Relaxed structures: GaN

One point defect at a time was put into GaN: N vacancy; Ga vacancy; N interstitial. The perfect cell has 32 atoms. Its lattice was held, and the atoms relaxed.

A neutral Ga vacancy in GaN (Fm-3m), 32-atom cell, spin-polarized, relaxed in PBE (VASP):
{"group": "Im-3m", "cell": {"a": 8.547}, "sites": [["Ga", "6b", 0, 0, 0.5], ["Ga", "24h", 0, 0.2454, 0.2454], ["N", "8c", 0.25, 0.25, 0.25], ["N", "12d", 0, 0.25, 0.5], ["N", "12e", 0, 0, 0.2661]]}
